NiCuSn2 (Pmma)

NiCuSn2 was modelled from AuCuSn2 (Pmma; itself made from AuSn by substitution) by replacing Au by Ni.

We optimised the atoms and lattice with plane-wave PBEsol in GPAW, keeping the symmetry. For comparison we relaxed it with the machine-learned potential SevenNet-l3i5 and RPBE (VASP).

Computing times, on virtual CPUs of a shared server
Method | k-points | One run
PBEsol (GPAW) | 7×8×5 | 3.8 min on 8 CPUs
RPBE (VASP) | 7×8×5 | not given
LAK (VASP) | 7×8×5 | not given
SevenNet-l3i5 | n/a | under 1 s on 1 CPU
One run is the wall time to compute the 8-atom cell from scratch, at fixed geometry with those k-points, plus any analysis of its bands, orbitals and charges, which differs between methods.

The density of states is a broadened average over interpolated bands, and can be 20% or more from the value at the Fermi level itself. The properties listed below are for a state with no moment on Ni.

data_NiCuSn2
_symmetry_space_group_name_H-M 'Pmma'
_symmetry_Int_Tables_number 51
_cell_length_a 5.021
_cell_length_b 3.983
_cell_length_c 6.974
_cell_angle_alpha 90
_cell_angle_beta 90
_cell_angle_gamma 90
loop_
_atom_site_label
_atom_site_fract_x
_atom_site_fract_y
_atom_site_fract_z
Cu1 0 0 0
Sn1 0.25 0.5 0.1795
Sn2 0.25 0 0.6558
Ni1 0 0.5 0.5

Method | Formation energy (eV/atom) | Volume per atom (Å³) | Bulk modulus (GPa) | Density of states at E_F (states/eV per atom)
PBEsol | −0.198 | 17.43 | n/a | 0.43
SevenNet-l3i5 | −0.134 | 18.16 | 93 | n/a
RPBE | −0.114 | 18.90 | n/a | 0.48

It has no band gap in PBEsol.

At 0 K, SevenNet-l3i5 finds no imaginary vibration in a supercell of 32 atoms.